VMoC (P31m)

VMoC was built from TiMoC (P31m; itself made from Ta2N by substitution) by replacing Ti by V.

Our DFT code relaxed the cell in r2SCAN, with our DFT code's soft PAW datasets, plane waves to 500 eV, Gaussian smearing of 0.1 eV. A copy was also relaxed with PBEsol (our DFT code).

Computing times, on virtual CPUs of a shared AMD EPYC server
Method | k-points | One run
r2SCAN (our DFT code) | 7×7×7 | 54 s on 1 CPU
PBEsol (our DFT code) | 7×7×7 | 32 s on 1 CPU
MS1 (VASP) | 7×7×7 | not given
SCAN (GPAW) | 7×7×7 | not given
HSE06 (our DFT code) | 7×7×7 | 58 s on 6 CPUs
HSE12 (our DFT code) | 7×7×7 | 66 s on 6 CPUs
One run is the wall time to compute the 9-atom cell from scratch, at fixed geometry with those k-points, plus any analysis of its bands, orbitals and charges, which differs between methods.

The formation energy's elemental references include diamond-cubic C. The resistivity is only the part that phonons cause in a perfect, ordered crystal, by the Boltzmann equation with harmonic phonons and no thermal expansion. In tests, half of 74 compounds measured 1.1 to 2 times r2SCAN's value, or 1.2 to 2.1 times PBEsol's, in part from their defects. A quarter measured more, carbides often several times as much, and a few about a third less than was computed. The mean over directions is the inverse of the mean conductivity, and is near a polycrystal's value.

Method | Formation energy (eV/atom) | Volume per atom (Å³) | Resistivity from phonons at 300 K (mean over directions), in μΩ cm | Bulk modulus (GPa)
r2SCAN | −0.415 | 11.61 | 40.4 | n/a
PBEsol | −0.403 | 11.41 | 36.5 | 292

It has no band gap in r2SCAN, and the states at the Fermi level are mainly V d and Mo d. It has none in HSE06 or HSE12 either.

At 0 K, r2SCAN finds no imaginary vibration in a supercell of 108 atoms.

The crystal is trigonal (P31m). Its primitive cell in JSON:
{"lattice_angstrom": [[5.1036, 0.0, 0.0], [-2.5518, 4.4198, 0.0], [0.0, 0.0, 4.6325]], "species": ["C", "C", "C", "V", "V", "V", "Mo", "Mo", "Mo"], "fractional": [[0.6667, 0.3333, 0.4854], [0.3333, 0.6667, 0.4854], [0.0, 0.0, 0.0185], [0.3427, 0.3427, 0.2457], [0.0, 0.6573, 0.2457], [0.6573, 0.0, 0.2457], [0.662, 0.662, 0.7579], [0.0, 0.338, 0.7579], [0.338, 0.0, 0.7579]]}